Relaxed structures: MgSn2O3

Films of MgSn2O3 with (010) faces were cut to different thicknesses. Each has the bulk's composition, and bare surfaces. Indices refer to the conventional cell of the ordered crystal (P21/m). The in-plane lattice was held at the bulk's, and all atoms relaxed.

MgSn2O3 (P21/m), relaxed in PBE (VASP):
{"group": "P2_1/m", "cell": {"a": 4.39, "b": 4.013, "c": 10.779, "beta": 100.93}, "sites": [["Mg", "2e", 0.2014, 0.75, 0.4633], ["O", "2e", 0.0357, 0.25, 0.0897], ["O", "2e", 0.1458, 0.75, 0.2712], ["O", "2e", 0.2391, 0.25, 0.4726], ["Sn", "2e", 0.2072, 0.25, 0.9045], ["Sn", "2e", 0.3765, 0.25, 0.2657]]}

The (010) surface of MgSn2O3 (P21/m), 4.0 Å film, relaxed in PBE (VASP):
12
Lattice="10.7881 -0.0305 0 -0.8207 4.3002 0 0 0 15.0002" pbc="T T F"
Sn 7.342 3.171 6.236
Sn 0.226 3.902 6.21
O 5.163 3.508 6.437
Mg 4.681 0.748 6.563
O 2.721 0.931 6.647
O 9.775 0.36 6.657
O 0.193 3.909 8.344
O 7.246 3.339 8.353
Mg 5.287 3.522 8.437
O 4.805 0.762 8.563
Sn 9.741 0.368 8.79
Sn 2.625 1.099 8.764

The (010) surface of MgSn2O3 (P21/m), 6.0 Å film, relaxed in PBE (VASP):
18
Lattice="10.7881 -0.0305 0 -0.8207 4.3002 0 0 0 17.0004" pbc="T T F"
Sn 7.373 2.834 6.364
Sn 0.339 3.454 6.489
O 5.244 3.481 6.51
O 8.999 4.189 6.481
O 2.784 0.562 6.602
Mg 4.742 0.64 6.591
Sn 9.599 0.781 8.5
O 4.842 1.192 8.5
Sn 2.497 1.576 8.5
Mg 5.277 3.216 8.5
O 7.282 3.387 8.5
O 0.057 4.292 8.5
O 2.784 0.562 10.398
Mg 4.742 0.64 10.41
Sn 0.339 3.454 10.512
O 5.244 3.481 10.49
O 8.999 4.189 10.52
Sn 7.373 2.834 10.637

The (010) surface of MgSn2O3 (P21/m), 8.0 Å film, relaxed in PBE (VASP):
24
Lattice="10.7881 -0.0305 0 -0.8207 4.3002 0 0 0 19.0006" pbc="T T F"
O 2.796 0.617 6.537
Mg 4.762 0.681 6.547
Sn 7.334 2.854 6.458
O 5.187 3.406 6.491
Sn 0.326 3.531 6.498
O 8.982 4.228 6.493
Sn 2.524 1.632 8.427
O 0.913 0.13 8.484
Sn 9.584 0.871 8.45
O 4.913 1.063 8.49
Mg 5.17 3.361 8.524
O 7.193 3.589 8.517
O 2.774 0.68 10.484
Mg 4.797 0.909 10.477
O 5.055 3.206 10.511
O 9.055 4.14 10.517
Sn 7.443 2.637 10.573
Sn 0.383 3.398 10.551
O 0.985 0.042 12.508
Sn 9.641 0.738 12.503
O 4.78 0.864 12.51
Sn 2.634 1.415 12.542
Mg 5.205 3.589 12.454
O 7.171 3.653 12.463
